Relaxed structures from a DFT study of Mg on Dy's site in Dy2O3 (Ia-3)

They can include metastable forms and reference structures, such as a clean host or a free molecule. Learned potentials proposed many of the starting structures, and made any amorphous part.

A periodic cell (Dy31MgO48, charge +1), relaxed in DD-RSH-CAM:
80
Lattice="0 0 -10.5989 0 10.5989 0 10.5989 0 0" pbc="T T T"
Dy 7.968 2.284 -10.598
Dy 2.617 2.985 -10.593
Dy 0 5.285 -10.594
Dy 2.85 8.154 -10.577
O 1.208 9.622 -9.804
O 3.826 1.38 -9.566
O 6.82 3.92 -9.551
O 9.089 9.277 -9.584
O 1.516 6.702 -9.539
O 9.585 1.484 -9.256
O 1.046 3.831 -9.213
O 6.322 6.803 -9.238
O 4.22 9.105 -9.184
O 6.671 1.041 -9.108
O 3.938 4.27 -9.107
O 9.228 6.379 -9.096
Dy 10.553 7.974 -8.408
Dy 5.318 2.669 -8.305
Dy 8.321 0.001 -7.983
Dy 7.61 5.301 -7.952
Dy 3.058 0.073 -7.949
Dy 2.312 5.307 -7.935
Dy 0.002 2.623 -7.633
Dy 5.307 7.936 -7.581
O 1.371 0.953 -6.849
O 9.23 4.238 -6.822
O 3.917 6.362 -6.772
O 6.675 9.555 -6.8
O 4.243 1.469 -6.699
O 6.348 3.797 -6.675
O 1.033 6.841 -6.693
O 9.607 9.103 -6.703
O 9.14 1.355 -6.326
O 1.499 3.905 -6.348
O 6.806 6.666 -6.341
O 3.765 9.249 -6.343
Dy 2.647 2.298 -5.299
Dy 7.963 2.979 -5.307
Dy 0 5.29 -5.334
Dy 5.299 5.289 -5.305
Dy 2.63 7.626 -5.271
Dy 7.963 8.302 -5.338
Dy 0.012 10.584 -5.271
Dy 5.311 10.584 -5.285
O 6.8 1.36 -4.255
O 3.808 3.898 -4.274
O 9.126 6.689 -4.243
O 6.362 9.088 -3.952
O 1.492 9.212 -4.011
O 1.06 1.498 -3.929
O 9.556 3.808 -3.94
O 4.236 6.777 -3.942
O 3.913 1.035 -3.773
O 6.678 4.252 -3.805
O 1.347 6.338 -3.804
O 9.232 9.524 -3.811
Dy 5.317 2.644 -2.995
Dy 10.521 7.88 -3.008
Dy 2.984 5.256 -2.677
Dy 8.292 5.276 -2.651
Dy 2.324 0.094 -2.553
Dy 7.63 10.594 -2.639
Dy 5.322 7.927 -2.354
Dy 10.582 2.63 -2.287
O 9.235 1.01 -1.467
O 1.361 4.264 -1.493
O 6.692 6.348 -1.513
O 3.9 9.499 -1.487
O 6.346 1.483 -1.374
O 4.24 3.767 -1.383
O 9.573 6.81 -1.355
O 3.85 6.607 -1.094
O 6.765 9.224 -1.07
O 1.412 1.392 -1.001
O 9.098 3.929 -1.04
O 0.994 9.271 -0.633
Dy 5.321 0.009 -0.011
Mg 10.394 0.268 -0.019
Dy 5.341 5.25 -0.029
Dy 7.944 7.653 -0.003

A periodic cell (Dy31MgO48, net moment 1 μB), relaxed in DD-RSH-CAM:
80
Lattice="0 0 -10.5989 0 10.5989 0 10.5989 0 0" pbc="T T T"
Dy 5.317 0.013 -10.596
Dy 7.999 2.263 -10.587
Dy 2.624 2.968 -10.587
Dy -0.001 5.294 -10.593
Dy 2.7 8.302 -10.554
Mg 10.558 0.136 -10.526
O 3.823 1.375 -9.555
O 6.813 3.92 -9.557
O 1.505 6.693 -9.568
O 9.156 9.273 -9.629
O 9.612 1.469 -9.241
O 1.047 3.823 -9.22
O 6.345 6.811 -9.234
O 4.254 9.105 -9.218
O 1.348 9.625 -9.249
O 6.686 1.037 -9.103
O 3.929 4.258 -9.099
O 9.233 6.374 -9.11
Dy 0.014 8.018 -8.361
Dy 5.31 2.655 -8.295
Dy 2.958 0.018 -7.983
Dy 2.305 5.315 -7.952
Dy 7.615 5.306 -7.964
Dy 8.343 10.589 -8.002
Dy 0.007 2.625 -7.628
Dy 5.298 7.95 -7.602
O 1.374 1.028 -6.779
O 9.229 4.236 -6.817
O 3.918 6.358 -6.782
O 6.677 9.558 -6.813
O 4.247 1.499 -6.677
O 6.35 3.806 -6.673
O 1.044 6.825 -6.68
O 9.579 9.11 -6.688
O 1.505 3.93 -6.353
O 6.791 6.672 -6.354
O 9.118 1.361 -6.343
O 3.768 9.241 -6.349
Dy 5.306 0 -5.313
Dy 10.596 0.005 -5.286
Dy 2.651 2.319 -5.308
Dy 7.955 2.978 -5.307
Dy 5.297 5.297 -5.303
Dy 10.596 5.281 -5.328
Dy 2.64 7.617 -5.284
Dy 7.937 8.305 -5.331
O 9.084 6.657 -4.27
O 6.8 1.364 -4.248
O 3.809 3.923 -4.249
O 1.49 9.223 -4.101
O 1.053 1.507 -3.919
O 9.553 3.786 -3.927
O 4.238 6.788 -3.926
O 6.337 9.097 -3.938
O 3.919 1.05 -3.784
O 6.674 4.25 -3.805
O 1.354 6.328 -3.813
O 9.212 9.533 -3.832
Dy 5.317 2.652 -2.983
Dy 10.52 7.884 -3.048
Dy 2.328 0.096 -2.619
Dy 2.981 5.284 -2.643
Dy 8.286 5.272 -2.645
Dy 7.637 10.596 -2.626
Dy 10.578 2.6 -2.261
Dy 5.293 7.945 -2.317
O 1.366 4.235 -1.488
O 6.675 6.349 -1.508
O 3.88 9.547 -1.482
O 9.257 0.982 -1.439
O 6.356 1.489 -1.37
O 4.242 3.786 -1.369
O 9.563 6.794 -1.38
O 0.913 9.088 -1.304
O 6.766 9.223 -1.059
O 1.446 1.327 -0.986
O 9.101 3.919 -1.036
O 3.804 6.668 -1.046
Dy 5.311 5.288 -0.003
Dy 7.968 7.645 -0.002

A periodic cell (Dy31MgO48, charge -1), relaxed in DD-RSH-CAM:
80
Lattice="0 0 -10.5989 0 10.5989 0 10.5989 0 0" pbc="T T T"
Mg 0.006 0.014 -10.589
Dy 8.008 2.255 -10.588
Dy 2.62 2.963 -10.595
O 3.822 1.379 -9.551
O 6.807 3.918 -9.561
O 1.494 6.685 -9.566
O 9.138 9.245 -9.609
O 9.612 1.455 -9.25
O 1.049 3.823 -9.222
O 6.354 6.804 -9.236
O 4.243 9.11 -9.232
O 6.683 1.035 -9.106
O 3.93 4.253 -9.097
O 9.23 6.355 -9.112
O 1.349 9.614 -9.148
Dy 5.311 2.647 -8.295
Dy 0.012 8.01 -8.347
Dy 2.961 0.006 -7.979
Dy 2.304 5.313 -7.954
Dy 7.617 5.299 -7.964
Dy 8.343 10.586 -8.011
Dy 0.004 2.623 -7.638
Dy 5.298 7.961 -7.621
O 1.378 1.051 -6.777
O 9.232 4.243 -6.807
O 3.928 6.353 -6.797
O 6.68 9.557 -6.811
O 4.253 1.504 -6.669
O 6.353 3.805 -6.672
O 1.039 6.808 -6.683
O 9.563 9.103 -6.685
O 9.108 1.369 -6.357
O 6.793 6.67 -6.358
O 3.793 9.233 -6.358
O 1.503 3.931 -6.347
Dy 2.647 2.305 -5.288
Dy 7.96 2.982 -5.302
Dy 5.299 5.3 -5.301
Dy 10.596 5.299 -5.302
Dy 2.636 7.617 -5.303
Dy 7.95 8.292 -5.315
Dy -0.001 10.598 -5.301
Dy 5.298 10.598 -5.303
O 9.092 6.665 -4.259
O 6.802 1.365 -4.246
O 3.803 3.929 -4.247
O 1.489 9.23 -4.247
O 1.035 1.494 -3.916
O 9.556 3.788 -3.92
O 4.243 6.794 -3.931
O 6.343 9.094 -3.935
O 3.917 1.04 -3.792
O 6.667 4.243 -3.806
O 1.363 6.354 -3.799
O 9.218 9.548 -3.825
Dy 5.297 2.636 -2.983
Dy 10.591 7.974 -2.967
Dy 8.291 5.286 -2.652
Dy 2.253 0.011 -2.591
Dy 2.978 5.3 -2.64
Dy 7.636 10.592 -2.625
Dy 10.584 2.59 -2.258
Dy 5.286 7.951 -2.309
O 9.242 0.992 -1.461
O 1.367 4.242 -1.492
O 6.665 6.343 -1.507
O 3.917 9.565 -1.499
O 6.355 1.49 -1.371
O 4.242 3.795 -1.368
O 9.546 6.775 -1.383
O 0.997 9.131 -1.363
O 6.776 9.219 -1.053
O 1.452 1.35 -0.987
O 9.101 3.915 -1.038
O 3.789 6.68 -1.044
Dy 5.299 -0.001 -0.003
Dy 5.298 5.299 -0.002
Dy 10.597 5.299 -0.003
Dy 7.975 7.635 -0.008
Dy 2.59 8.344 -0.015

A periodic cell (Dy31MgO48, net moment 1 μB), relaxed in DD-RSH-CAM:
80
Lattice="0 0 -10.5989 0 10.5989 0 10.5989 0 0" pbc="T T T"
Dy 5.279 5.324 -10.589
Dy 5.281 10.594 -10.595
O 1.493 6.68 -9.568
O 9.156 9.227 -9.603
O 3.822 1.379 -9.538
O 6.782 3.948 -9.536
O 9.628 1.432 -9.433
O 1.044 3.815 -9.241
O 6.356 6.816 -9.228
O 4.241 9.113 -9.23
O 1.346 9.611 -9.154
O 6.681 1.066 -9.107
O 3.92 4.253 -9.095
O 9.233 6.346 -9.113
Dy 5.289 2.661 -8.268
Dy 0.015 7.991 -8.335
Dy 2.96 0.003 -7.971
Dy 2.303 5.319 -7.958
Dy 8.296 10.534 -8.03
Dy 7.615 5.32 -7.946
Dy 0.045 2.67 -7.636
Dy 5.286 7.956 -7.615
O 1.368 1.066 -6.791
O 9.243 4.244 -6.811
O 3.923 6.35 -6.797
O 6.679 9.557 -6.816
O 4.244 1.505 -6.657
O 6.357 3.813 -6.666
O 1.04 6.798 -6.675
O 9.545 9.099 -6.681
O 9.105 1.376 -6.487
O 1.481 3.913 -6.367
O 3.797 9.238 -6.351
O 6.792 6.686 -6.343
Dy 5.295 0.007 -5.3
Dy 10.59 0.008 -5.321
Dy 2.637 2.3 -5.278
Dy 7.964 2.972 -5.32
Dy 5.299 5.304 -5.299
Dy 10.596 5.3 -5.289
Dy 2.635 7.62 -5.301
Dy 7.948 8.298 -5.302
O 3.794 3.931 -4.257
O 9.096 6.677 -4.26
O 1.471 9.238 -4.266
O 6.83 1.355 -4.238
O 1.006 1.498 -3.908
O 9.558 3.768 -3.915
O 4.246 6.801 -3.93
O 6.363 9.124 -3.903
O 3.918 1.044 -3.796
O 6.676 4.238 -3.82
O 1.365 6.357 -3.793
O 9.224 9.597 -3.797
Dy 5.295 2.65 -3.004
Dy 10.592 7.977 -2.971
Dy 8.288 5.29 -2.662
Dy 2.259 0.006 -2.609
Dy 2.981 5.299 -2.646
Dy 7.613 10.565 -2.61
Dy 5.283 7.945 -2.302
Dy 0.007 2.599 -2.215
O 1.364 4.227 -1.505
O 6.662 6.338 -1.504
O 3.916 9.564 -1.498
O 6.362 1.499 -1.387
O 4.257 3.796 -1.369
O 9.547 6.773 -1.389
O 0.998 9.129 -1.355
O 9.3 0.937 -1.205
O 9.082 3.907 -1.051
O 1.485 1.334 -0.999
O 3.783 6.681 -1.049
O 6.768 9.22 -1.038
Dy 7.871 2.342 -0.009
Dy 2.638 2.957 -0.002
Dy 10.595 5.307 -0.01
Dy 7.976 7.626 -0.011
Dy 2.603 8.332 -0.014
Mg 0.098 10.465 -0.013

A periodic cell (Dy31MgO48, charge +3), relaxed in DD-RSH-CAM:
80
Lattice="0 0 -10.5989 0 10.5989 0 10.5989 0 0" pbc="T T T"
Dy 2.867 8.193 -10.569
Mg 9.989 0.184 -10.487
Dy 2.711 3.006 -10.515
O 3.827 1.368 -9.563
O 1.48 6.78 -9.578
O 9.13 9.285 -9.592
O 1.365 9.893 -9.617
O 6.788 3.94 -9.548
O 9.48 1.538 -9.235
O 1.061 3.834 -9.235
O 6.34 6.809 -9.245
O 4.217 9.079 -9.199
O 6.658 1.038 -9.113
O 3.912 4.257 -9.131
O 9.239 6.358 -9.116
Dy 5.325 2.663 -8.295
Dy 10.519 7.927 -8.346
Dy 2.295 5.327 -7.952
Dy 8.288 0.018 -7.932
Dy 3.058 0.07 -7.918
Dy 7.612 5.296 -7.949
Dy 0.001 2.624 -7.647
Dy 5.305 7.916 -7.59
O 1.377 0.975 -6.819
O 9.234 4.222 -6.83
O 3.914 6.338 -6.793
O 6.674 9.538 -6.819
O 4.247 1.485 -6.7
O 6.345 3.798 -6.681
O 1.022 6.82 -6.7
O 9.585 9.105 -6.694
O 1.508 3.91 -6.382
O 9.14 1.355 -6.321
O 6.795 6.661 -6.35
O 3.779 9.236 -6.333
Dy 0.008 5.252 -5.36
Dy 2.654 2.331 -5.326
Dy 7.944 2.978 -5.328
Dy 5.298 5.284 -5.308
Dy 2.658 7.579 -5.294
Dy 7.935 8.29 -5.343
Dy 5.347 10.592 -5.329
Dy 10.595 10.59 -5.291
O 6.811 1.361 -4.258
O 3.814 3.894 -4.26
O 9.11 6.653 -4.291
O 1.512 9.171 -4.064
O 6.346 9.09 -3.955
O 1.108 1.477 -3.863
O 9.552 3.776 -3.934
O 4.228 6.746 -3.924
O 3.963 1.044 -3.843
O 6.686 4.252 -3.811
O 1.346 6.282 -3.813
O 9.23 9.522 -3.823
Dy 10.496 7.828 -3.122
Dy 5.337 2.659 -2.998
Dy 2.47 0.018 -2.796
Dy 2.976 5.221 -2.668
Dy 8.268 5.287 -2.674
Dy 7.614 10.58 -2.657
Dy 10.492 2.628 -2.359
Dy 5.322 7.91 -2.366
O 9.224 1.016 -1.459
O 1.374 4.038 -1.49
O 6.705 6.353 -1.512
O 3.87 9.48 -1.509
O 6.334 1.473 -1.381
O 4.253 3.765 -1.362
O 9.647 6.866 -1.37
O 9.09 3.954 -1.072
O 3.816 6.622 -1.066
O 6.767 9.217 -1.066
O 1.474 0.845 -0.776
O 1.214 10.104 -0.409
Dy 5.33 0.006 -0.007
Dy 7.9 2.35 -0.008
Dy 0.007 5.27 -0.024
Dy 5.34 5.281 -0.029
Dy 7.941 7.635 -0.019

A periodic cell (Dy31MgO48, charge +3), relaxed in HSE06:
80
Lattice="0 0 -10.5989 0 10.5989 0 10.5989 0 0" pbc="T T T"
Dy 2.865 8.194 -10.568
Mg 9.977 0.173 -10.484
Dy 2.707 2.997 -10.519
O 3.829 1.365 -9.564
O 1.48 6.776 -9.58
O 9.115 9.266 -9.578
O 1.364 9.902 -9.607
O 6.79 3.942 -9.546
O 9.469 1.545 -9.23
O 1.059 3.828 -9.237
O 6.339 6.807 -9.245
O 4.226 9.076 -9.201
O 6.652 1.04 -9.109
O 3.908 4.258 -9.134
O 9.242 6.348 -9.111
Dy 5.319 2.668 -8.293
Dy 10.521 7.92 -8.346
Dy 2.294 5.325 -7.955
Dy 8.279 0.018 -7.932
Dy 3.06 0.068 -7.917
Dy 7.612 5.296 -7.946
Dy 10.594 2.625 -7.647
Dy 5.308 7.917 -7.589
O 1.374 0.974 -6.826
O 9.234 4.226 -6.828
O 3.913 6.336 -6.793
O 6.676 9.54 -6.819
O 4.248 1.488 -6.699
O 6.345 3.794 -6.677
O 1.021 6.82 -6.697
O 9.588 9.106 -6.694
O 1.509 3.914 -6.378
O 9.136 1.348 -6.319
O 6.799 6.659 -6.345
O 3.775 9.234 -6.328
Dy 0.008 5.258 -5.358
Dy 2.655 2.33 -5.328
Dy 7.947 2.975 -5.326
Dy 5.298 5.285 -5.307
Dy 2.654 7.581 -5.294
Dy 7.939 8.291 -5.341
Dy 5.35 10.591 -5.332
Dy 10.596 10.588 -5.294
O 6.816 1.361 -4.264
O 3.812 3.896 -4.263
O 9.111 6.656 -4.288
O 1.513 9.172 -4.069
O 6.343 9.085 -3.957
O 1.106 1.479 -3.87
O 9.552 3.779 -3.941
O 4.228 6.751 -3.926
O 3.972 1.044 -3.847
O 6.687 4.256 -3.809
O 1.348 6.28 -3.809
O 9.231 9.528 -3.818
Dy 10.498 7.833 -3.116
Dy 5.339 2.659 -3.004
Dy 2.476 0.02 -2.798
Dy 2.976 5.221 -2.669
Dy 8.271 5.292 -2.675
Dy 7.609 10.582 -2.66
Dy 10.488 2.63 -2.366
Dy 5.325 7.908 -2.364
O 9.217 1.02 -1.466
O 1.374 4.041 -1.496
O 6.704 6.348 -1.511
O 3.877 9.479 -1.51
O 6.329 1.477 -1.382
O 4.255 3.761 -1.364
O 9.653 6.871 -1.364
O 9.083 3.96 -1.069
O 3.814 6.618 -1.064
O 6.776 9.215 -1.064
O 1.489 0.861 -0.791
O 1.22 10.112 -0.412
Dy 5.336 0.006 -0.008
Dy 7.894 2.356 -0.009
Dy 0.011 5.265 -0.025
Dy 5.339 5.278 -0.026
Dy 7.941 7.628 -0.015

A periodic cell (Dy31MgO48, charge +2, net moment 1 μB), relaxed in HSE06:
80
Lattice="0 0 -10.5989 0 10.5989 0 10.5989 0 0" pbc="T T T"
Dy 2.846 8.187 -10.566
Mg 10.114 0.115 -10.495
Dy 2.7 3.036 -10.543
O 3.81 1.375 -9.578
O 6.811 3.93 -9.551
O 1.499 6.721 -9.568
O 9.083 9.272 -9.572
O 1.281 9.713 -9.556
O 9.518 1.506 -9.232
O 1.055 3.831 -9.223
O 6.337 6.81 -9.239
O 4.239 9.095 -9.2
O 6.654 1.038 -9.109
O 3.942 4.282 -9.102
O 9.238 6.359 -9.108
Dy 10.547 7.947 -8.368
Dy 5.319 2.664 -8.297
Dy 3.038 0.057 -7.954
Dy 7.614 5.297 -7.95
Dy 8.285 0.011 -7.941
Dy 2.3 5.321 -7.94
Dy 10.596 2.621 -7.643
Dy 5.304 7.929 -7.588
O 1.367 0.966 -6.843
O 9.233 4.231 -6.826
O 3.913 6.353 -6.782
O 6.667 9.546 -6.806
O 4.239 1.473 -6.709
O 6.345 3.791 -6.678
O 1.025 6.83 -6.692
O 9.587 9.098 -6.699
O 1.504 3.911 -6.363
O 9.133 1.349 -6.317
O 6.801 6.66 -6.345
O 3.759 9.241 -6.342
Dy 2.647 2.313 -5.324
Dy 7.952 2.975 -5.319
Dy 0.007 5.266 -5.345
Dy 5.297 5.286 -5.311
Dy 2.643 7.604 -5.282
Dy 7.944 8.294 -5.339
Dy 0.005 10.581 -5.29
Dy 5.32 10.587 -5.314
O 6.803 1.36 -4.265
O 3.81 3.895 -4.272
O 9.115 6.667 -4.27
O 6.348 9.088 -3.956
O 1.501 9.188 -4.038
O 1.073 1.486 -3.929
O 9.552 3.786 -3.941
O 4.236 6.764 -3.937
O 3.938 1.035 -3.815
O 6.683 4.256 -3.807
O 1.347 6.304 -3.805
O 9.228 9.524 -3.817
Dy 10.504 7.849 -3.073
Dy 5.327 2.653 -3.003
Dy 2.414 0.056 -2.687
Dy 2.986 5.243 -2.678
Dy 8.286 5.281 -2.662
Dy 7.616 10.586 -2.654
Dy 5.324 7.918 -2.358
Dy 10.524 2.616 -2.335
O 9.239 0.993 -1.458
O 1.37 4.141 -1.507
O 6.704 6.348 -1.512
O 3.901 9.486 -1.51
O 6.343 1.483 -1.382
O 4.271 3.785 -1.375
O 9.62 6.844 -1.359
O 1.54 1.4 -1.075
O 9.091 3.935 -1.059
O 3.828 6.616 -1.079
O 6.777 9.221 -1.068
O 1.115 9.632 -0.418
Dy 5.326 0.007 -0.017
Dy 7.933 2.315 -0.001
Dy 0.005 5.273 -0.009
Dy 5.349 5.278 -0.025
Dy 7.942 7.637 -0.008

A periodic cell (Dy31MgO48, net moment 1 μB), relaxed in HSE06:
80
Lattice="0 0 -10.5989 0 10.5989 0 10.5989 0 0" pbc="T T T"
Mg 10.512 0.152 -10.555
Dy 7.986 2.271 -10.591
Dy 2.62 2.974 -10.59
Dy -0.001 5.292 -10.591
Dy 7.959 7.641 -10.596
Dy 2.723 8.27 -10.59
O 3.821 1.374 -9.565
O 6.813 3.922 -9.556
O 1.511 6.688 -9.56
O 9.132 9.271 -9.616
O 1.33 9.64 -9.334
O 9.595 1.483 -9.238
O 1.044 3.821 -9.214
O 6.337 6.808 -9.232
O 4.25 9.101 -9.216
O 6.682 1.036 -9.1
O 3.931 4.262 -9.095
O 9.233 6.372 -9.097
Dy 0.001 8.002 -8.373
Dy 5.309 2.653 -8.3
Dy 2.976 0.024 -7.992
Dy 7.611 5.303 -7.958
Dy 8.338 10.593 -7.992
Dy 2.304 5.311 -7.944
Dy 0.002 2.628 -7.623
Dy 5.298 7.948 -7.597
O 1.369 1.006 -6.803
O 9.228 4.244 -6.813
O 3.919 6.357 -6.782
O 6.676 9.557 -6.812
O 4.241 1.486 -6.692
O 6.345 3.797 -6.671
O 1.036 6.831 -6.683
O 9.59 9.105 -6.691
O 3.759 9.243 -6.356
O 9.119 1.359 -6.33
O 1.503 3.925 -6.34
O 6.8 6.668 -6.344
Dy 2.648 2.3 -5.304
Dy 7.956 2.983 -5.301
Dy 5.297 5.294 -5.302
Dy 10.595 5.296 -5.315
Dy 2.635 7.62 -5.281
Dy 7.953 8.302 -5.326
Dy 0.002 10.596 -5.28
Dy 5.299 10.593 -5.308
O 6.798 1.362 -4.258
O 3.801 3.916 -4.26
O 9.096 6.674 -4.25
O 1.5 9.223 -4.109
O 1.047 1.506 -3.919
O 9.556 3.794 -3.927
O 4.241 6.788 -3.932
O 6.344 9.09 -3.947
O 3.92 1.042 -3.787
O 6.67 4.252 -3.801
O 1.352 6.339 -3.794
O 9.223 9.537 -3.814
Dy 5.308 2.644 -2.989
Dy 10.545 7.915 -2.991
Dy 2.983 5.279 -2.653
Dy 7.629 0.002 -2.634
Dy 2.307 0.072 -2.583
Dy 8.29 5.28 -2.644
Dy 10.578 2.611 -2.267
Dy 5.306 7.942 -2.327
O 9.24 0.998 -1.459
O 1.363 4.249 -1.49
O 6.674 6.344 -1.508
O 3.92 9.544 -1.492
O 6.348 1.493 -1.37
O 4.242 3.78 -1.371
O 9.553 6.791 -1.365
O 1.012 9.109 -1.276
O 3.811 6.653 -1.059
O 6.783 9.223 -1.061
O 1.434 1.355 -0.981
O 9.097 3.924 -1.032
Dy 5.32 0.005 -0.002
Dy 5.314 5.28 -0.009

A periodic cell (Dy31MgO48, charge +3, net moment 2 μB), relaxed in DD-RSH-CAM:
80
Lattice="0 0 -10.5989 0 10.5989 0 10.5989 0 0" pbc="T T T"
Dy 2.82 8.162 -10.569
Dy 2.703 3.066 -10.533
O 9.027 9.417 -9.778
O 1.052 9.56 -9.768
O 3.784 1.372 -9.594
O 6.821 3.928 -9.555
O 1.524 6.675 -9.523
O 9.56 1.487 -9.243
O 1.064 3.836 -9.21
O 6.322 6.797 -9.244
O 4.19 9.111 -9.183
O 6.667 1.042 -9.102
O 3.95 4.269 -9.095
O 9.23 6.432 -9.108
Dy 5.334 2.668 -8.292
Dy 0.019 7.871 -8.312
Dy 3.058 0.077 -7.918
Dy 8.286 0.098 -7.89
Dy 2.337 5.295 -7.913
Dy 7.61 5.304 -7.944
Dy 0.013 2.641 -7.635
Dy 5.302 7.943 -7.59
O 1.373 0.973 -6.829
O 9.235 4.248 -6.824
O 3.919 6.367 -6.766
O 9.588 9.139 -6.786
O 6.68 9.568 -6.801
O 4.25 1.476 -6.699
O 6.347 3.805 -6.685
O 1.033 6.833 -6.692
O 9.14 1.373 -6.305
O 1.503 3.908 -6.338
O 6.802 6.674 -6.347
O 3.774 9.248 -6.326
Dy 2.66 2.312 -5.293
Dy 7.934 2.991 -5.317
Dy 0.004 5.286 -5.334
Dy 5.302 5.295 -5.301
Dy 2.658 7.612 -5.266
Dy 7.957 8.302 -5.345
Dy 0.021 10.587 -5.281
Dy 5.329 10.584 -5.285
O 3.819 3.896 -4.263
O 9.131 6.69 -4.262
O 6.815 1.36 -4.25
O 1.511 9.199 -4.039
O 1.085 1.481 -3.871
O 9.542 3.811 -3.948
O 4.238 6.775 -3.923
O 6.376 9.091 -3.933
O 3.928 1.02 -3.787
O 6.677 4.245 -3.81
O 1.349 6.325 -3.798
O 9.247 9.524 -3.837
Dy 5.327 2.64 -2.986
Dy 10.515 7.869 -3.018
Dy 2.39 0.026 -2.666
Dy 2.985 5.245 -2.676
Dy 8.271 5.296 -2.682
Dy 7.652 10.588 -2.638
Dy 10.513 2.699 -2.387
Dy 5.311 7.93 -2.358
O 9.294 1.059 -1.497
O 1.369 4.145 -1.488
O 6.68 6.344 -1.52
O 3.896 9.495 -1.49
O 6.367 1.471 -1.372
O 4.261 3.782 -1.371
O 9.573 6.785 -1.372
O 9.086 3.95 -1.072
O 3.828 6.615 -1.08
O 6.818 9.22 -1.014
O 1.452 1.274 -0.851
O 0.945 9.262 -0.617
Dy 7.894 7.538 -0.065
Dy 5.321 0.006 -0.005
Mg 10.344 0.287 -0.023
Dy 7.96 2.312 -0.004
Dy 0.006 5.268 -0.006
Dy 5.334 5.262 -0.022

A periodic cell (Dy31MgO48, charge +2, net moment 1 μB), relaxed in DD-RSH-CAM:
80
Lattice="0 0 -10.5989 0 10.5989 0 10.5989 0 0" pbc="T T T"
Dy 7.942 2.31 -10.595
Dy 2.829 8.194 -10.561
Mg 10.118 0.1 -10.496
Dy 2.718 3.067 -10.529
O 3.809 1.384 -9.579
O 6.811 3.927 -9.551
O 1.498 6.71 -9.569
O 9.08 9.27 -9.576
O 1.28 9.691 -9.531
O 9.533 1.485 -9.242
O 1.062 3.837 -9.219
O 6.343 6.815 -9.239
O 4.235 9.104 -9.202
O 6.658 1.041 -9.113
O 3.951 4.29 -9.095
O 9.239 6.362 -9.119
Dy 10.553 7.956 -8.377
Dy 5.323 2.662 -8.292
Dy 3.026 0.058 -7.96
Dy 7.616 5.302 -7.956
Dy 8.289 0.005 -7.948
Dy 2.301 5.324 -7.934
Dy 0.001 2.619 -7.648
Dy 5.303 7.932 -7.593
O 1.368 0.975 -6.829
O 9.232 4.226 -6.83
O 3.913 6.359 -6.778
O 6.669 9.543 -6.806
O 4.236 1.474 -6.708
O 6.348 3.797 -6.681
O 1.027 6.828 -6.696
O 9.589 9.104 -6.701
O 1.5 3.907 -6.362
O 9.136 1.351 -6.325
O 6.797 6.664 -6.349
O 3.76 9.243 -6.348
Dy 0.001 5.269 -5.352
Dy 2.646 2.308 -5.319
Dy 7.948 2.975 -5.325
Dy 5.297 5.287 -5.311
Dy 2.644 7.602 -5.287
Dy 7.945 8.295 -5.342
Dy 0.003 10.585 -5.288
Dy 5.322 10.587 -5.319
O 6.801 1.362 -4.261
O 3.814 3.892 -4.269
O 9.113 6.666 -4.272
O 6.351 9.091 -3.953
O 1.501 9.184 -4.039
O 1.077 1.48 -3.905
O 9.544 3.789 -3.944
O 4.231 6.763 -3.934
O 3.936 1.028 -3.815
O 6.678 4.248 -3.811
O 1.347 6.305 -3.811
O 9.227 9.523 -3.82
Dy 10.501 7.847 -3.078
Dy 5.324 2.648 -2.998
Dy 2.418 0.037 -2.697
Dy 2.984 5.24 -2.676
Dy 8.274 5.284 -2.669
Dy 7.62 10.586 -2.65
Dy 5.319 7.92 -2.356
Dy 10.505 2.63 -2.344
O 1.373 4.123 -1.504
O 6.702 6.353 -1.516
O 3.895 9.485 -1.509
O 9.255 0.985 -1.447
O 6.354 1.484 -1.381
O 4.277 3.796 -1.372
O 9.614 6.83 -1.371
O 1.548 1.415 -1.059
O 9.085 3.933 -1.069
O 3.823 6.621 -1.08
O 6.771 9.222 -1.071
O 1.103 9.621 -0.381
Dy 5.322 0.008 -0.018
Dy 0.002 5.269 -0.01
Dy 5.357 5.29 -0.023
Dy 7.946 7.637 -0.013
